Relaxed structures: KCd2Hg2As3

In KCd2Hg2As3, every As atom was replaced by P or Sb. Each began in the structure of KCd2Hg2As3, and the atoms and the lattice relaxed within its symmetry.

KCd2Hg2P3 (R-3m), relaxed in PBEsol (VASP):
{"group": "R-3m", "cell": {"a": 4.332, "c": 35.812}, "sites": [["Cd", "6c", 0, 0, 0.1977], ["Hg", "6c", 0, 0, 0.4046], ["K", "3a", 0, 0, 0], ["P", "3b", 0, 0, 0.5], ["P", "6c", 0, 0, 0.2701]]}

KCd2Hg2Sb3 (R-3m), unstable to distortion according to a learned potential, relaxed in PBEsol (VASP):
{"group": "R-3m", "cell": {"a": 4.736, "c": 37.82}, "sites": [["Cd", "6c", 0, 0, 0.1977], ["Hg", "6c", 0, 0, 0.4097], ["K", "3a", 0, 0, 0], ["Sb", "3b", 0, 0, 0.5], ["Sb", "6c", 0, 0, 0.2727]]}

KCd2Hg2Sb3 (R-3m), held on the lattice of KCd2Hg2As3, relaxed in r2SCAN (VASP):
{"group": "R-3m", "cell": {"a": 4.513, "c": 36.77}, "sites": [["Cd", "6c", 0, 0, 0.2009], ["Hg", "6c", 0, 0, 0.4115], ["K", "3a", 0, 0, 0], ["Sb", "3b", 0, 0, 0.5], ["Sb", "6c", 0, 0, 0.2776]]}

KCd2Hg2Sb3 (R-3m), held on the lattice of KCd2Hg2As3, relaxed in PBEsol (VASP):
{"group": "R-3m", "cell": {"a": 4.482, "c": 36.133}, "sites": [["Cd", "6c", 0, 0, 0.2009], ["Hg", "6c", 0, 0, 0.413], ["K", "3a", 0, 0, 0], ["Sb", "3b", 0, 0, 0.5], ["Sb", "6c", 0, 0, 0.2785]]}
